Relaxed structures: Pd2B

In Pd2B, one Pd atom in 16 was replaced by Cu, Ag or Au. All runs used one cell of 24 atoms, in which the atoms and the lattice relaxed.

Cu substituting for Pd in Pd2B (Pnnm), 1 in 16, relaxed in r2SCAN:
24
Lattice="-4.6312 5.198 0 -4.6201 -5.1877 0 4.6257 -0.0052 6.2961" pbc="T T T"
Cu -3.451 -3.455 0
Pd -5.734 -1.812 0
B -4.61 0.013 0
B -0.039 -0.037 0
Pd -3.453 1.806 0
Pd -5.862 3.373 0
B -2.322 -2.602 1.586
Pd -3.483 -0.821 1.573
Pd -5.775 0.824 1.557
Pd -1.101 0.853 1.559
B -2.311 2.617 1.568
Pd -3.498 4.392 1.556
Pd -3.443 -3.415 3.149
Pd -1.186 -1.755 3.141
B -4.625 0.007 3.144
Pd -3.448 1.778 3.147
B 0 0.002 3.152
Pd -1.191 3.437 3.155
Pd -1.095 -4.339 4.737
B -2.306 -2.576 4.728
Pd -3.493 -0.801 4.74
Pd 1.142 -0.826 4.723
Pd -1.15 0.819 4.739
B -2.327 2.591 4.711

Cu substituting for Pd in Pd2B (Pnnm), 1 in 16, relaxed in PBEsol:
24
Lattice="-4.6323 5.1328 0 -4.6247 -5.1256 0 4.6285 -0.0036 6.2268" pbc="T T T"
Cu -3.465 -3.408 0
Pd -5.727 -1.796 0
B -4.613 0.012 0
B -0.036 -0.031 0
Pd -3.466 1.787 0
Pd -5.848 3.334 0
Pd -5.789 0.806 1.539
Pd -1.118 0.835 1.546
Pd -3.487 4.343 1.539
B -2.324 -2.573 1.564
Pd -3.473 -0.809 1.554
B -2.311 2.585 1.552
Pd -3.459 -3.369 3.113
Pd -1.176 -1.74 3.105
B -4.628 0.005 3.108
B 0.001 0.001 3.119
Pd -3.463 1.76 3.113
Pd -1.18 3.389 3.122
Pd -1.114 -4.294 4.681
B -2.308 -2.545 4.675
Pd -3.483 -0.786 4.687
Pd 1.155 -0.813 4.673
Pd -1.161 0.803 4.687
B -2.328 2.556 4.663

Ag substituting for Pd in Pd2B (Pnnm), 1 in 16, relaxed in r2SCAN:
24
Lattice="-4.6199 5.2046 0 -4.6811 -5.2631 0 4.6505 0.0293 6.3168" pbc="T T T"
Ag -3.565 -3.493 0
Pd -5.864 -1.785 0
B -0.123 -0.128 0
B -4.639 -0.019 0
Pd -3.44 1.766 0
Pd -5.846 3.303 0
Pd -3.494 -0.845 1.579
Pd -5.78 0.801 1.585
Pd -1.139 0.812 1.579
B -2.309 2.605 1.562
Pd -3.515 4.374 1.564
B -2.276 -2.592 1.663
Pd -1.155 3.474 3.106
Pd -3.466 -3.457 3.16
Pd -1.186 -1.76 3.211
B -4.626 -0.01 3.157
B 0.025 0.02 3.16
Pd -3.435 1.776 3.157
Pd -1.17 -4.421 4.738
Pd 1.156 -0.815 4.738
Pd -1.129 0.83 4.732
B -2.245 2.642 4.654
B -2.339 -2.629 4.755
Pd -3.545 -0.86 4.753

Ag substituting for Pd in Pd2B (Pnnm), 1 in 16, relaxed in PBEsol:
24
Lattice="-4.6226 5.1412 0 -4.6783 -5.1942 0 4.6504 0.0265 6.2477" pbc="T T T"
Ag -3.562 -3.439 0
Pd -5.85 -1.768 0
B -4.645 -0.015 0
Pd -3.457 1.749 0
Pd -5.835 3.275 0
B -4.722 5.027 0
B -2.31 2.57 1.547
B -2.284 -2.56 1.636
Pd -3.485 -0.826 1.56
Pd -5.795 0.79 1.568
Pd -1.148 0.798 1.56
Pd -3.5 4.325 1.55
Pd -3.479 -3.41 3.124
B -4.63 -0.01 3.121
B 0.02 0.016 3.126
Pd -3.451 1.757 3.123
Pd -1.145 3.422 3.077
Pd -1.173 -1.746 3.171
B -2.256 2.608 4.611
Pd -1.176 -4.37 4.688
B -2.338 -2.597 4.7
Pd -3.528 -0.843 4.697
Pd 1.165 -0.8 4.688
Pd -1.145 0.816 4.68

Au substituting for Pd in Pd2B (Pnnm), 1 in 16, relaxed in r2SCAN:
24
Lattice="-4.6087 5.2478 0 -4.6312 -5.2698 0 4.62 0.011 6.3285" pbc="T T T"
Au -3.48 -3.51 0
Pd -5.802 -1.789 0
B -4.617 0.007 0
Pd -3.435 1.796 0
Pd -5.811 3.406 0
B -4.665 5.17 0
B -2.292 -2.603 1.632
Pd -3.477 -0.82 1.583
Pd -5.75 0.827 1.591
Pd -1.123 0.828 1.586
B -2.3 2.62 1.571
Pd -3.498 4.391 1.584
Pd -1.169 3.481 3.137
Pd -3.437 -3.47 3.173
Pd -1.18 -1.778 3.191
B -4.611 -0.004 3.157
B 0.009 0.007 3.171
Pd -3.426 1.789 3.155
Pd -1.135 -4.431 4.743
Pd -3.509 -0.868 4.744
Pd 1.143 -0.809 4.746
Pd -1.13 0.838 4.738
B -2.281 2.656 4.696
B -2.311 -2.639 4.757

Au substituting for Pd in Pd2B (Pnnm), 1 in 16, relaxed in PBEsol:
24
Lattice="-4.6107 5.1809 0 -4.6358 -5.2049 0 4.6232 0.012 6.2588" pbc="T T T"
Au -3.497 -3.455 0
Pd -5.797 -1.77 0
B -4.624 0.008 0
Pd -3.448 1.775 0
Pd -5.8 3.357 0
B -4.661 5.104 0
B -2.295 -2.572 1.613
Pd -3.469 -0.808 1.563
Pd -5.767 0.812 1.574
Pd -1.136 0.811 1.567
B -2.3 2.585 1.555
Pd -3.485 4.34 1.568
Pd -3.454 -3.425 3.138
B -4.614 -0.006 3.123
B 0.009 0.006 3.136
Pd -3.441 1.768 3.121
Pd -1.157 3.433 3.103
Pd -1.169 -1.76 3.156
B -2.282 2.621 4.646
Pd -1.149 -4.382 4.692
B -2.312 -2.608 4.704
Pd -3.497 -0.852 4.691
Pd 1.154 -0.796 4.695
Pd -1.144 0.824 4.685
